Relaxed structures: PdCu3

The amount of Li in PdCu3 was varied, by putting it in place of one Cu atom in cells of 32, 16 and 8 atoms. In each cell the atoms and the lattice relaxed.

PdCu3 (Pm-3m), relaxed in LDA (GPAW):
{"group": "Pm-3m", "cell": {"a": 3.618}, "sites": [["Cu", "3c", 0, 0.5, 0.5], ["Pd", "1a", 0, 0, 0]]}

PdCu3 (Pm-3m), relaxed in MS1 (VASP):
{"group": "Pm-3m", "cell": {"a": 3.658}, "sites": [["Cu", "3c", 0, 0.5, 0.5], ["Pd", "1a", 0, 0, 0]]}

Li substituting for Cu in PdCu3 (Pm-3m), 4.17% Li, relaxed in PBEsol (our DFT code):
{"group": "P4/mmm", "cell": {"a": 7.287, "c": 7.351}, "sites": [["Cu", "1b", 0, 0, 0.5], ["Cu", "1c", 0.5, 0.5, 0], ["Cu", "1d", 0.5, 0.5, 0.5], ["Cu", "2e", 0, 0.5, 0.5], ["Cu", "2f", 0, 0.5, 0], ["Cu", "8s", 0, 0.2522, 0.2525], ["Cu", "8t", 0.2501, 0.5, 0.2489], ["Li", "1a", 0, 0, 0], ["Pd", "4j", 0.2478, 0.2478, 0], ["Pd", "4k", 0.2508, 0.2508, 0.5]]}

Li substituting for Cu in PdCu3 (Pm-3m), 4.17% Li, relaxed in r2SCAN (our DFT code):
{"group": "P4/mmm", "cell": {"a": 7.321, "c": 7.395}, "sites": [["Cu", "1b", 0, 0, 0.5], ["Cu", "1c", 0.5, 0.5, 0], ["Cu", "1d", 0.5, 0.5, 0.5], ["Cu", "2e", 0, 0.5, 0.5], ["Cu", "2f", 0, 0.5, 0], ["Cu", "8s", 0, 0.2525, 0.2528], ["Cu", "8t", 0.2502, 0.5, 0.2488], ["Li", "1a", 0, 0, 0], ["Pd", "4j", 0.2475, 0.2475, 0], ["Pd", "4k", 0.2509, 0.2509, 0.5]]}

Li substituting for Cu in PdCu3 (Pm-3m), 4.17% Li, relaxed in HSE06 (our DFT code):
{"group": "P4/mmm", "cell": {"a": 7.403, "c": 7.473}, "sites": [["Cu", "1b", 0, 0, 0.5], ["Cu", "1c", 0.5, 0.5, 0], ["Cu", "1d", 0.5, 0.5, 0.5], ["Cu", "2e", 0, 0.5, 0.5], ["Cu", "2f", 0, 0.5, 0], ["Cu", "8s", 0, 0.2523, 0.2528], ["Cu", "8t", 0.25, 0.5, 0.249], ["Li", "1a", 0, 0, 0], ["Pd", "4j", 0.2476, 0.2476, 0], ["Pd", "4k", 0.2507, 0.2507, 0.5]]}

Li substituting for Cu in PdCu3 (Pm-3m), 8.33% Li, relaxed in PBEsol (our DFT code):
{"group": "I4/mmm", "cell": {"a": 7.254, "c": 7.415}, "sites": [["Cu", "2b", 0, 0, 0.5], ["Cu", "4c", 0, 0.5, 0], ["Cu", "16n", 0, 0.2521, 0.254], ["Li", "2a", 0, 0, 0], ["Pd", "8h", 0.2464, 0.2464, 0]]}

Li substituting for Cu in PdCu3 (Pm-3m), 8.33% Li, relaxed in r2SCAN (our DFT code):
{"group": "I4/mmm", "cell": {"a": 7.285, "c": 7.464}, "sites": [["Cu", "2b", 0, 0, 0.5], ["Cu", "4c", 0, 0.5, 0], ["Cu", "16n", 0, 0.2523, 0.2544], ["Li", "2a", 0, 0, 0], ["Pd", "8h", 0.246, 0.246, 0]]}

Li substituting for Cu in PdCu3 (Pm-3m), 8.33% Li, relaxed in HSE06 (our DFT code):
{"group": "I4/mmm", "cell": {"a": 7.393, "c": 7.488}, "sites": [["Cu", "2b", 0, 0, 0.5], ["Cu", "4c", 0, 0.5, 0], ["Cu", "16n", 0, 0.2523, 0.254], ["Li", "2a", 0, 0, 0], ["Pd", "8h", 0.2466, 0.2466, 0]]}

Li substituting for Cu in PdCu3 (Pm-3m), 16.7% Li, relaxed in PBEsol (our DFT code):
{"group": "I4/mmm", "cell": {"a": 5.118, "c": 7.444}, "sites": [["Cu", "2a", 0, 0, 0], ["Cu", "8f", 0.25, 0.25, 0.25], ["Li", "2b", 0, 0, 0.5], ["Pd", "4c", 0, 0.5, 0]]}

Li substituting for Cu in PdCu3 (Pm-3m), 16.7% Li, relaxed in LDA (GPAW):
{"group": "I4/mmm", "cell": {"a": 5.07, "c": 7.359}, "sites": [["Cu", "2a", 0, 0, 0], ["Cu", "8f", 0.25, 0.25, 0.25], ["Li", "2b", 0, 0, 0.5], ["Pd", "4c", 0, 0.5, 0]]}

Li substituting for Cu in PdCu3 (Pm-3m), 16.7% Li, relaxed in r2SCAN (our DFT code):
{"group": "I4/mmm", "cell": {"a": 5.14, "c": 7.497}, "sites": [["Cu", "2a", 0, 0, 0], ["Cu", "8f", 0.25, 0.25, 0.25], ["Li", "2b", 0, 0, 0.5], ["Pd", "4c", 0, 0.5, 0]]}

Li substituting for Cu in PdCu3 (Pm-3m), 16.7% Li, relaxed in MS1 (VASP):
{"group": "I4/mmm", "cell": {"a": 5.107, "c": 7.473}, "sites": [["Cu", "2a", 0, 0, 0], ["Cu", "8f", 0.25, 0.25, 0.25], ["Li", "2b", 0, 0, 0.5], ["Pd", "4c", 0, 0.5, 0]]}

Li substituting for Cu in PdCu3 (Pm-3m), 16.7% Li, relaxed in HSE06 (our DFT code):
{"group": "I4/mmm", "cell": {"a": 5.203, "c": 7.56}, "sites": [["Cu", "2a", 0, 0, 0], ["Cu", "8f", 0.25, 0.25, 0.25], ["Li", "2b", 0, 0, 0.5], ["Pd", "4c", 0, 0.5, 0]]}
